Relaxed structures: MgMoPt6

In MgMoPt6, one Mg atom in 4 was replaced by Al, Cd or In. All runs used one cell of 32 atoms, in which the atoms and the lattice relaxed.

MgMoPt6 (P4/mmm), relaxed in HSE06:
{"group": "P4/mmm", "cell": {"a": 3.918, "c": 7.859}, "sites": [["Mg", "1a", 0, 0, 0], ["Mo", "1b", 0, 0, 0.5], ["Pt", "1c", 0.5, 0.5, 0], ["Pt", "1d", 0.5, 0.5, 0.5], ["Pt", "4i", 0, 0.5, 0.2581]]}

MgMoPt6 (P4/mmm), relaxed in HISS:
{"group": "P4/mmm", "cell": {"a": 3.904, "c": 7.846}, "sites": [["Mg", "1a", 0, 0, 0], ["Mo", "1b", 0, 0, 0.5], ["Pt", "1c", 0.5, 0.5, 0], ["Pt", "1d", 0.5, 0.5, 0.5], ["Pt", "4i", 0, 0.5, 0.2584]]}

Al substituting for Mg in MgMoPt6 (P4/mmm), 1 in 4, relaxed in r2SCAN:
{"group": "I4/mmm", "cell": {"a": 7.847, "c": 15.769}, "sites": [["Al", "2a", 0, 0, 0], ["Mg", "2b", 0, 0, 0.5], ["Mg", "4c", 0, 0.5, 0], ["Mo", "4d", 0, 0.5, 0.25], ["Mo", "4e", 0, 0, 0.2518], ["Pt", "8f", 0.25, 0.25, 0.25], ["Pt", "8h", 0.2453, 0.2453, 0], ["Pt", "16n", 0, 0.2485, 0.1283], ["Pt", "16n", 0, 0.2506, 0.3723]]}

Al substituting for Mg in MgMoPt6 (P4/mmm), 1 in 4, relaxed in PBEsol:
{"group": "I4/mmm", "cell": {"a": 7.812, "c": 15.682}, "sites": [["Al", "2a", 0, 0, 0], ["Mg", "2b", 0, 0, 0.5], ["Mg", "4c", 0, 0.5, 0], ["Mo", "4d", 0, 0.5, 0.25], ["Mo", "4e", 0, 0, 0.2516], ["Pt", "8f", 0.25, 0.25, 0.25], ["Pt", "8h", 0.2456, 0.2456, 0], ["Pt", "16n", 0, 0.2485, 0.1284], ["Pt", "16n", 0, 0.2506, 0.3721]]}

Al substituting for Mg in MgMoPt6 (P4/mmm), 1 in 4, relaxed in HSE06:
{"group": "I4/mmm", "cell": {"a": 7.815, "c": 15.756}, "sites": [["Al", "2a", 0, 0, 0], ["Mg", "2b", 0, 0, 0.5], ["Mg", "4c", 0, 0.5, 0], ["Mo", "4d", 0, 0.5, 0.25], ["Mo", "4e", 0, 0, 0.252], ["Pt", "8f", 0.25, 0.25, 0.25], ["Pt", "8h", 0.2447, 0.2447, 0], ["Pt", "16n", 0, 0.2486, 0.129], ["Pt", "16n", 0, 0.2506, 0.3717]]}

Cd substituting for Mg in MgMoPt6 (P4/mmm), 1 in 4, relaxed in r2SCAN:
{"group": "I4/mmm", "cell": {"a": 7.881, "c": 15.784}, "sites": [["Cd", "2a", 0, 0, 0], ["Mg", "2b", 0, 0, 0.5], ["Mg", "4c", 0, 0.5, 0], ["Mo", "4d", 0, 0.5, 0.25], ["Mo", "4e", 0, 0, 0.25], ["Pt", "8f", 0.25, 0.25, 0.25], ["Pt", "8h", 0.2464, 0.2464, 0.5], ["Pt", "16n", 0, 0.2492, 0.3712], ["Pt", "16n", 0, 0.2525, 0.1295]]}

Cd substituting for Mg in MgMoPt6 (P4/mmm), 1 in 4, relaxed in PBEsol:
{"group": "I4/mmm", "cell": {"a": 7.841, "c": 15.701}, "sites": [["Cd", "2a", 0, 0, 0], ["Mg", "2b", 0, 0, 0.5], ["Mg", "4c", 0, 0.5, 0], ["Mo", "4d", 0, 0.5, 0.25], ["Mo", "4e", 0, 0, 0.25], ["Pt", "8f", 0.25, 0.25, 0.25], ["Pt", "8h", 0.2468, 0.2468, 0.5], ["Pt", "16n", 0, 0.2493, 0.3712], ["Pt", "16n", 0, 0.2521, 0.1294]]}

Cd substituting for Mg in MgMoPt6 (P4/mmm), 1 in 4, relaxed in HSE06:
{"group": "I4/mmm", "cell": {"a": 7.855, "c": 15.75}, "sites": [["Cd", "2a", 0, 0, 0], ["Mg", "2b", 0, 0, 0.5], ["Mg", "4c", 0, 0.5, 0], ["Mo", "4d", 0, 0.5, 0.25], ["Mo", "4e", 0, 0, 0.2501], ["Pt", "8f", 0.25, 0.25, 0.25], ["Pt", "8h", 0.2463, 0.2463, 0.5], ["Pt", "16n", 0, 0.2492, 0.3705], ["Pt", "16n", 0, 0.2524, 0.1301]]}

In substituting for Mg in MgMoPt6 (P4/mmm), 1 in 4, relaxed in r2SCAN:
{"group": "I4/mmm", "cell": {"a": 7.878, "c": 15.825}, "sites": [["In", "2a", 0, 0, 0], ["Mg", "2b", 0, 0, 0.5], ["Mg", "4c", 0, 0.5, 0], ["Mo", "4d", 0, 0.5, 0.25], ["Mo", "4e", 0, 0, 0.2511], ["Pt", "8f", 0.25, 0.25, 0.25], ["Pt", "8h", 0.2475, 0.2475, 0.5], ["Pt", "16n", 0, 0.2496, 0.3713], ["Pt", "16n", 0, 0.252, 0.1296]]}

In substituting for Mg in MgMoPt6 (P4/mmm), 1 in 4, relaxed in PBEsol:
{"group": "I4/mmm", "cell": {"a": 7.841, "c": 15.739}, "sites": [["In", "2a", 0, 0, 0], ["Mg", "2b", 0, 0, 0.5], ["Mg", "4c", 0, 0.5, 0], ["Mo", "4d", 0, 0.5, 0.25], ["Mo", "4e", 0, 0, 0.2509], ["Pt", "8f", 0.25, 0.25, 0.25], ["Pt", "8h", 0.2476, 0.2476, 0.5], ["Pt", "16n", 0, 0.2496, 0.3712], ["Pt", "16n", 0, 0.2518, 0.1297]]}

In substituting for Mg in MgMoPt6 (P4/mmm), 1 in 4, relaxed in HSE06:
{"group": "I4/mmm", "cell": {"a": 7.845, "c": 15.818}, "sites": [["In", "2a", 0, 0, 0], ["Mg", "2b", 0, 0, 0.5], ["Mg", "4c", 0, 0.5, 0], ["Mo", "4d", 0, 0.5, 0.25], ["Mo", "4e", 0, 0, 0.2513], ["Pt", "8f", 0.25, 0.25, 0.25], ["Pt", "8h", 0.2475, 0.2475, 0.5], ["Pt", "16n", 0, 0.2496, 0.3706], ["Pt", "16n", 0, 0.2518, 0.1302]]}

In substituting for Mg in MgMoPt6 (P4/mmm), 1 in 4, relaxed in HISS:
{"group": "I4/mmm", "cell": {"a": 7.819, "c": 15.784}, "sites": [["In", "2a", 0, 0, 0], ["Mg", "2b", 0, 0, 0.5], ["Mg", "4c", 0, 0.5, 0], ["Mo", "4d", 0, 0.5, 0.25], ["Mo", "4e", 0, 0, 0.2515], ["Pt", "8f", 0.25, 0.25, 0.25], ["Pt", "8h", 0.2477, 0.2477, 0.5], ["Pt", "16n", 0, 0.2496, 0.3705], ["Pt", "16n", 0, 0.2517, 0.1302]]}
